Computed properties of GeSeTe (P3m1)

GeSeTe was built from PtSeTe (P3m1; itself made from PtSe2 by substitution) by replacing Pt by Ge.

Quantum ESPRESSO relaxed the cell in rev-vdW-DF2, with GBRV 1.5 ultrasoft PBE pseudopotentials, cutoffs of 60 Ry for the orbitals and 480 Ry for the density, and Gaussian smearing of 0.1 eV. A copy was also relaxed with r2SCAN+rVV10 (VASP).

Computing times, on virtual CPUs of a shared Intel Xeon server
Method | k-points | One run
rev-vdW-DF2 (Quantum ESPRESSO) | 11×11×8 | 1.7 min on 6 CPUs
r2SCAN+rVV10 (VASP) | 11×11×8 | not given
One run is the wall time to compute the 3-atom cell from scratch, at fixed geometry with those k-points, plus any analysis of its bands, orbitals and charges, which differs between methods.

A machine-learned potential finds that this structure, once disturbed, distorts and gains at least 49 meV per atom. The Fermi velocity is from interpolated bands, which at times puts it 10 to 20% too low. The density of states is a broadened average over interpolated bands, and can be 20% or more from the value at the Fermi level itself.

The crystal is trigonal, P3m1 (No. 156), with a = 4.018 Å, c = 5.269 Å. Its sites are Se 1b (1/3, 2/3, 0.703); Te 1a (0, 0, 0.306); Ge 1c (2/3, 1/3, 0.990).

Property | Method and value
Formation energy (eV/atom) | rev-vdW-DF2 gives −0.025
Volume per atom (Å³) | rev-vdW-DF2 gives 24.55, r2SCAN+rVV10 gives 24.10
Density of states at E_F (states/eV per atom) | rev-vdW-DF2 gives 0.56, r2SCAN+rVV10 gives 0.50
Mean Fermi velocity (10⁵ m/s) | rev-vdW-DF2 gives 9.5, r2SCAN+rVV10 gives 9.0

It has no band gap in rev-vdW-DF2, and the states at the Fermi level are mainly Te p and Se p.

At 0 K, local-orbital optB88-vdW in the program CP2K finds no imaginary vibration at the zone centre.